Crystal record: Ru9O10 (P-1)

Ru9O10 was derived from Fe9O10 (P-1) by replacing Fe by Ru.

The geometry is from r2SCAN (our DFT code, 500 eV cutoff) under symmetry constraints. Single-point runs followed with the hybrid HSE06 (our DFT code).

Computing times, on virtual CPUs of a shared AMD EPYC server
Method | k-points | One run
r2SCAN (our DFT code) | 7×6×5 | 1.8 min on 2 CPUs
r2SCAN (VASP) | 7×6×5 | not given
r2SCAN (our DFT code, second run) | 7×6×5 | 64 s on 2 CPUs
MS0 (VASP) | 7×6×5 | not given
HSE06 (our DFT code) | 7×6×5 | 93 s on 12 CPUs
PBEsol+DMFT (w2dynamics) | 8×6×4 | not given
One run is the wall time to compute the 19-atom cell from scratch, at fixed geometry with those k-points, plus any analysis of its bands, orbitals and charges, which differs between methods. DMFT's k-points and times are for primitive cells, which can have fewer atoms, and one run covers its bands and all the iterations of its loop.

An atom moved by 0.9 Å as the cell relaxed, so its bonds may not be those that it was built with. The cell's proportions changed by 34% as it relaxed. A machine-learned potential finds that this structure, once disturbed, distorts and gains at least 49 meV per atom. HSE06 tends to make a metal's bands too wide and its moments too large, so a GGA is often nearer to measurement. The density of states is a broadened average over interpolated bands, and can be 20% or more from the value at the Fermi level itself.

The crystal is triclinic (P-1). Its primitive cell in extended XYZ format, in Å:
19
Lattice="5.4774 0.3403 -0.2699 -1.4901 5.1185 0.0563 -1.3774 -1.8238 7.4137" pbc="T T T"
O -1.253 3.916 4.602
O 3.863 -0.281 2.598
O -0.482 1.209 4.547
O 3.092 2.426 2.654
O 0.891 1.662 0.629
O 1.719 1.973 6.571
O 0.413 4.418 0.272
O 2.197 -0.783 6.928
O 1.354 0.392 2.737
O 1.256 3.244 4.463
Ru 0 0 0
Ru -1.139 3.816 2.554
Ru 3.749 -0.181 4.646
Ru -0.202 1.451 2.38
Ru 2.812 2.184 4.82
Ru -0.056 2.791 5.817
Ru 2.666 0.844 1.383
Ru 1.088 0.315 5.617
Ru 1.522 3.32 1.583

At 0 K, PBEsol in our DFT code finds no imaginary vibration at the zone centre.

Formation energy (eV/atom): r2SCAN gives −0.394
Volume per atom (Å³): r2SCAN gives 11.03
Density of states within 0.4 eV of E_F (states/eV per atom): r2SCAN gives 0.69, HSE06 gives 0.30

It has no band gap in r2SCAN, and the states at the Fermi level are mainly Ru d. It has none in HSE06 either. The machine-learned potential MACE-MPA-0 has no result, as it relaxes the crystal to another structure. Dynamical mean-field theory (PBEsol+DMFT in w2dynamics; U = 4.8 eV and J = 0.62 eV on Ru d; a static U of 8 eV on O p) describes the paramagnet at 600 K. Such results depend on U and J, and some true Mott insulators stay metals. The paramagnet is a metal whose quasiparticles are damped, so its mass enhancement is rough. It has a mass enhancement of 1.8 and unscreened d moments of up to 0.9 μB. These are doubtful, since the loop parted the Ru sites' d counts by 0.6 electrons, which may be an artefact of its fixed density.